Relaxed structures: In2GaP2As

One point defect at a time was put into In2GaP2As: In vacancy; Li interstitial. The perfect cell has 30 atoms. Its lattice was held, and the atoms relaxed.

In2GaP2As (I-4m2), relaxed in r2SCAN+D3(BJ):
{"group": "I-4m2", "cell": {"a": 4.086, "c": 17.482}, "sites": [["As", "2c", 0, 0.5, 0.25], ["Ga", "2b", 0, 0, 0.5], ["In", "4e", 0, 0, 0.1588], ["P", "4f", 0, 0.5, 0.5726]]}

A neutral In vacancy in In2GaP2As (I-4m2), 30-atom cell, relaxed in r2SCAN:
29
Lattice="-8.2114 4.1057 0 -4.1057 -8.2114 0 -2.0528 6.1585 8.7806" pbc="T T T"
P -4.079 -6.13 1.211
P -4.132 2.024 1.211
P -8.192 -2.086 1.305
P -4.106 -2.053 1.343
P -8.23 2.086 1.305
In -8.164 -4.186 2.796
In -4.182 -4.152 2.82
In -8.211 0 2.797
In -4.03 0.047 2.82
In -8.259 4.186 2.796
As -6.137 -0.178 4.407
As -10.286 0.178 4.407
As -6.159 4.106 4.39
As -2.066 3.435 4.482
As -10.251 4.776 4.482
In -6.18 -2.319 6.015
In -6.048 1.992 6.016
In -10.243 2.319 6.015
In -6.269 6.219 6.016
P -3.917 2.037 7.412
P -8.4 6.174 7.412
P -12.317 2.053 7.49
P -8.165 2.118 7.493
P -4.152 6.093 7.493
Ga -8.211 0 8.729
Ga -12.288 4.162 8.728
Ga -8.24 8.155 8.728
Ga -4.124 4.001 8.773
Ga -8.193 4.211 8.773

A neutral In vacancy in In2GaP2As (I-4m2), 30-atom cell, relaxed in PBEsol:
29
Lattice="-8.1863 4.0931 0 -4.0931 -8.1863 0 -2.0466 6.1397 8.7344" pbc="T T T"
P -4.067 -6.105 1.213
P -4.119 2.012 1.213
P -8.163 -2.083 1.293
P -4.093 -2.047 1.326
P -8.209 2.083 1.293
In -8.119 -4.171 2.793
In -4.201 -4.13 2.817
In -8.186 0 2.773
In -3.985 0.037 2.817
In -8.254 4.171 2.793
As -6.112 -0.17 4.376
As -10.261 0.17 4.376
As -6.14 4.093 4.365
As -2.066 3.427 4.516
As -10.213 4.759 4.516
In -6.163 -2.302 5.978
In -6.02 1.986 5.99
In -10.21 2.302 5.978
In -6.26 6.2 5.99
P -3.853 2.028 7.327
P -8.427 6.159 7.327
P -12.279 2.047 7.453
P -8.133 2.11 7.453
P -4.146 6.076 7.453
Ga -8.186 0 8.689
Ga -4.11 3.977 8.711
Ga -12.248 4.158 8.675
Ga -8.169 4.209 8.711
Ga -8.217 8.122 8.675

A neutral In vacancy in In2GaP2As (I-4m2), 30-atom cell, relaxed in r2SCAN+D3(BJ):
29
Lattice="-8.1728 4.0864 0 -4.0864 -8.1728 0 -2.0432 6.1296 8.741" pbc="T T T"
P -4.06 -6.098 1.205
P -4.113 2.012 1.205
P -8.153 -2.078 1.299
P -4.086 -2.043 1.332
P -8.193 2.078 1.299
In -8.122 -4.167 2.786
In -4.168 -4.13 2.811
In -8.173 0 2.784
In -4.005 0.044 2.811
In -8.223 4.167 2.786
As -6.106 -0.184 4.388
As -10.24 0.184 4.388
As -6.13 4.086 4.372
As -2.058 3.414 4.476
As -10.201 4.759 4.476
In -6.153 -2.32 5.986
In -6.012 1.978 5.988
In -10.193 2.32 5.986
In -6.247 6.195 5.988
P -3.879 2.026 7.37
P -8.38 6.147 7.37
P -12.259 2.043 7.456
P -8.122 2.109 7.459
P -4.137 6.064 7.459
Ga -8.173 0 8.688
Ga -4.104 3.979 8.73
Ga -12.229 4.143 8.688
Ga -8.155 4.194 8.73
Ga -8.203 8.116 8.688

A neutral Li interstitial in In2GaP2As (I-4m2), 30-atom cell, relaxed in r2SCAN:
{"group": "I-4", "cell": {"a": 9.181, "c": 17.561}, "sites": [["As", "2d", 0, 0.5, 0.75], ["As", "8g", 0.101, 0.7955, 0.2513], ["Ga", "2b", 0, 0, 0.5], ["Ga", "8g", 0.1017, 0.3035, 0.9998], ["In", "4e", 0, 0, 0.1653], ["In", "8g", 0.0971, 0.2987, 0.6594], ["In", "8g", 0.1001, 0.3003, 0.3428], ["Li", "2a", 0, 0, 0], ["P", "4f", 0, 0.5, 0.0719], ["P", "8g", 0.0994, 0.8009, 0.5721], ["P", "8g", 0.0997, 0.7995, 0.9258]]}

A neutral Li interstitial in In2GaP2As (I-4m2), 30-atom cell, relaxed in PBEsol:
{"group": "I-4", "cell": {"a": 9.153, "c": 17.469}, "sites": [["As", "2d", 0, 0.5, 0.75], ["As", "8g", 0.1009, 0.7952, 0.2512], ["Ga", "2b", 0, 0, 0.5], ["Ga", "8g", 0.1014, 0.303, 0.9998], ["In", "4e", 0, 0, 0.165], ["In", "8g", 0.0967, 0.2983, 0.6594], ["In", "8g", 0.0999, 0.3002, 0.3431], ["Li", "2a", 0, 0, 0], ["P", "4f", 0, 0.5, 0.0718], ["P", "8g", 0.0995, 0.8009, 0.572], ["P", "8g", 0.1, 0.7992, 0.9257]]}

A neutral Li interstitial in In2GaP2As (I-4m2), 30-atom cell, relaxed in r2SCAN+D3(BJ):
{"group": "I-4", "cell": {"a": 9.138, "c": 17.482}, "sites": [["As", "2d", 0, 0.5, 0.75], ["As", "8g", 0.1011, 0.7954, 0.2514], ["Ga", "2b", 0, 0, 0.5], ["Ga", "8g", 0.1017, 0.3033, 0.9998], ["In", "4e", 0, 0, 0.1653], ["In", "8g", 0.097, 0.2987, 0.6593], ["In", "8g", 0.1, 0.3004, 0.3429], ["Li", "2a", 0, 0, 0], ["P", "4f", 0, 0.5, 0.0717], ["P", "8g", 0.0995, 0.8009, 0.572], ["P", "8g", 0.0997, 0.7995, 0.9258]]}
